Relaxed structures: ZnGa2S4

The Zn and Ga atoms of ZnGa2S4 were arranged in different patterns on the sites that they share. All patterns used one cell of 14 atoms with 6 of these sites, and the atoms and the lattice relaxed.

ZnGa2S4 (C2), relaxed in PBEsol (GPAW) (doubtful):
{"group": "C2", "cell": {"a": 7.455, "b": 10.385, "c": 5.272, "beta": 134.99}, "sites": [["Ga", "2a", 0, 0, 0], ["Ga", "2b", 0, 0.75, 0.5], ["S", "4c", 0.2364, 0.6179, 0.9963], ["S", "4c", 0.2402, 0.3821, 0.4766], ["Zn", "2b", 0, 0.25, 0.5]]}

ZnGa2S4 (Ama2), relaxed in PBEsol (GPAW) (doubtful):
{"group": "Ama2", "cell": {"a": 7.456, "b": 7.449, "c": 10.42}, "sites": [["Ga", "4a", 0, 0, 0.0097], ["Ga", "4b", 0.25, 0.2639, 0.754], ["S", "4b", 0.25, 0.0178, 0.3711], ["S", "4b", 0.25, 0.4935, 0.3727], ["S", "8c", 0.0108, 0.2522, 0.1352], ["Zn", "4a", 0, 0, 0.4972]]}

ZnGa2S4 (P1), relaxed in PBEsol (GPAW) (doubtful):
14
Lattice="2.6136 -2.6141 -5.2658 2.6162 -2.6118 5.2659 -5.2309 -5.227 -0.0025" pbc="T T T"
S -1.239 -6.434 -4.061
S 1.216 -3.999 -4.034
Zn -0.077 -7.8 -2.628
Ga 2.576 -5.155 -2.568
Ga 0.031 -2.617 -2.64
S -3.882 -6.565 -1.267
S 1.377 -6.599 -1.233
S -1.387 -3.853 -1.246
S 3.81 -3.814 -1.24
Zn -0.042 -10.386 -0.007
Ga 0.004 -5.256 0.006
S -1.387 -6.568 1.262
S 1.34 -3.832 1.278
Ga 0.003 -7.876 2.562

ZnGa2S4 (Aem2), relaxed in PBEsol (GPAW) (doubtful):
{"group": "Aem2", "cell": {"a": 7.456, "b": 7.447, "c": 10.405}, "sites": [["Ga", "4b", 0.5, 0, 0.498], ["Ga", "4c", 0.2447, 0.25, 0.7535], ["S", "4c", 0.012, 0.25, 0.1378], ["S", "4c", 0.488, 0.25, 0.1337], ["S", "8d", 0.2497, 0.0122, 0.3714], ["Zn", "4a", 0, 0, 0.0093]]}
